Relaxed structures: ZrTiSi2

The outermost plane of Zr on both faces of a (010) film of ZrTiSi2 was replaced by Nb, Hf or Ta. The film has 16 atoms in its cell. They relaxed, at the in-plane lattice that an earlier step gave it.

A (010) film of ZrTiSi2, about 14 Å thick (on the ordered crystal's own axes), relaxed in PBE:
16
Lattice="5.1834 0 0 0 3.7276 0 0 0 25.5226" pbc="T T F"
Zr 1.98 0 6.772
Si 4.516 0 7.325
Si 0.67 1.864 8.081
Ti 3.199 1.864 8.871
Ti 0.663 0 9.88
Si 3.315 0 10.662
Si 1.863 1.864 11.26
Zr 4.528 1.864 12.244
Zr 1.937 0 13.278
Si 4.454 0 14.263
Si 0.723 1.864 14.861
Ti 3.254 1.864 15.642
Ti 0.608 0 16.652
Si 3.262 0 17.441
Si 1.924 1.864 18.198
Zr 4.571 1.864 18.751

A (010) film of ZrTiSi2, about 14 Å thick (on the ordered crystal's own axes), with Nb for the outermost Zr, relaxed in PBE:
16
Lattice="5.1834 0 0 0 3.7276 0 0 0 24.9786" pbc="T T F"
Nb 1.969 0 6.758
Si 4.497 0 6.987
Si 0.628 1.864 7.796
Ti 3.187 1.864 8.58
Ti 0.689 0 9.606
Si 3.338 0 10.387
Si 1.879 1.864 10.987
Zr 4.546 1.864 11.977
Zr 1.954 0 13.001
Si 4.47 0 13.992
Si 0.746 1.864 14.592
Ti 3.281 1.864 15.373
Ti 0.596 0 16.399
Si 3.219 0 17.182
Si 1.905 1.864 17.992
Nb 4.561 1.864 18.22

A (010) film of ZrTiSi2, about 14 Å thick (on the ordered crystal's own axes), with Ta for the outermost Zr, relaxed in PBE:
16
Lattice="5.1834 0 0 0 3.7276 0 0 0 24.9786" pbc="T T F"
Ta 1.977 0 6.822
Si 4.511 0 6.914
Si 0.603 1.864 7.808
Ti 3.187 1.864 8.58
Ti 0.688 0 9.604
Si 3.336 0 10.387
Si 1.883 1.864 10.989
Zr 4.548 1.864 11.978
Zr 1.957 0 13.001
Si 4.475 0 13.99
Si 0.745 1.864 14.591
Ti 3.28 1.864 15.375
Ti 0.595 0 16.398
Si 3.195 0 17.17
Si 1.919 1.864 18.065
Ta 4.569 1.864 18.156
